Li4Zn3 (I4/mmm)

Li4Zn3 was built from Ag4Zn3 (I4/mmm) by replacing Ag by Li.

Method
VASP relaxed the cell in r2SCAN, with PBE PAW potentials (Li_sv, Zn), a 520 eV cutoff, Gaussian smearing of 0.1 eV. A copy was also relaxed with PBEsol (VASP).

Computing times, on virtual CPUs of a shared Intel Xeon server
Method | k-points | One run
r2SCAN (VASP) | 12×12×12 | 6 min on 4 CPUs
PBEsol (VASP) | 12×12×12 | 3.4 min on 1 CPU
One run is the wall time to compute the 7-atom cell from scratch, at fixed geometry with those k-points, plus any analysis of its bands, orbitals and charges, which differs between methods.

The density of states is a broadened average over interpolated bands, and can be 20% or more from the value at the Fermi level itself.

Structure
data_Li4Zn3
_symmetry_space_group_name_H-M 'I4/mmm'
_symmetry_Int_Tables_number 139
_cell_length_a 3.005
_cell_length_b 3.005
_cell_length_c 23.774
_cell_angle_alpha 90
_cell_angle_beta 90
_cell_angle_gamma 90
loop_
_atom_site_label
_atom_site_fract_x
_atom_site_fract_y
_atom_site_fract_z
Zn1 0 0 0
Zn2 0 0 0.2824
Li1 0 0 0.151
Li2 0 0 0.4316

Stability
At 0 K, PBEsol finds no imaginary vibration at the zone centre.

Properties
Property | Method and value
Formation energy (eV/atom) | r2SCAN gives −0.117, PBEsol gives −0.105
Volume per atom (Å³) | r2SCAN gives 15.33, PBEsol gives 15.15
Density of states at E_F (states/eV per atom) | r2SCAN gives 0.32, PBEsol gives 0.33
Highest phonon at Γ (cm⁻¹) | PBEsol gives 375

It has no band gap in r2SCAN. The machine-learned potential MACE-MPA-0 has no result, as it relaxes the crystal to another structure.